Sc4YAlN6 (Amm2)

Sc4YAlN6 was built from Sc4InAlN6 (Amm2; itself made from ScN by substitution) by replacing In by Y.

How was it computed?
We optimised the atoms and lattice with plane-wave HSE06 in our DFT code, keeping the symmetry. For comparison we relaxed it with r2SCAN (our DFT code) and the machine-learned potential PET-OMat-S.

Computing times, on virtual CPUs of a shared AMD EPYC server
Method | k-points | One run
HSE06 (our DFT code) | 6×6×6 | 74 s on 4 CPUs
HSE06 (VASP) | 4×4×4 | not given
r2SCAN (our DFT code) | 6×6×6 | 66 s on 1 CPU
r2SCAN+rVV10 (VASP) | 6×6×6 | not given
TM (VASP) | 6×6×6 | not given
DSH (our DFT code) | 3×3×3 | 54 s on 1 CPU
PET-OMat-S | n/a | under 1 s on 1 CPU
One run is the wall time to compute the 12-atom cell from scratch, at fixed geometry with those k-points, plus any analysis of its bands, orbitals and charges, which differs between methods. One run of DSH (our DFT code) leaves out the run for its permittivity. Semilocal runs correct the energies, forces and stresses of HSE06 (VASP) for a coarse k-mesh, and a single run's time leaves them out.

Where are the atoms?
data_Sc4YAlN6
_symmetry_space_group_name_H-M 'Amm2'
_symmetry_Int_Tables_number 38
_cell_length_a 4.545
_cell_length_b 4.54
_cell_length_c 13.36
_cell_angle_alpha 90
_cell_angle_beta 90
_cell_angle_gamma 90
loop_
_atom_site_label
_atom_site_fract_x
_atom_site_fract_y
_atom_site_fract_z
N1 0.5 0 0.667
N2 0 0 0.1533
N3 0.5 0 0.3336
N4 0 0 0.5057
N5 0 0 0.8457
N6 0.5 0 0.0002
Al1 0 0 0.0011
Sc1 0.5 0 0.5013
Sc2 0 0 0.6611
Sc3 0.5 0 0.8369
Sc4 0.5 0 0.161
Y1 0 0 0.3332

What does the calculation predict?
Band gap (eV): HSE06 gives 1.19, r2SCAN gives 0.60
Formation energy (eV/atom): HSE06 gives −1.791, r2SCAN gives −1.895, PET-OMat-S gives −1.701
Volume per atom (Å³): HSE06 gives 11.49, r2SCAN gives 11.57, PET-OMat-S gives 11.72
Harmonic-mean electron mass (m_e): r2SCAN gives 0.258
Harmonic-mean hole mass (m_e): r2SCAN gives 0.43

In HSE06 the gap is indirect; the valence edge is mainly N p; the conduction edge is mainly Sc d and Y d. Local-orbital PBEsol in the program SIESTA disagrees on the band gap, giving 0.13 eV. PBEsol in our DFT code disagrees on the band gap, giving 0.13 eV.

What is known of its stability?
At 0 K, PBEsol in our DFT code finds it unstable, with imaginary vibration at the zone centre (down to 154i cm⁻¹).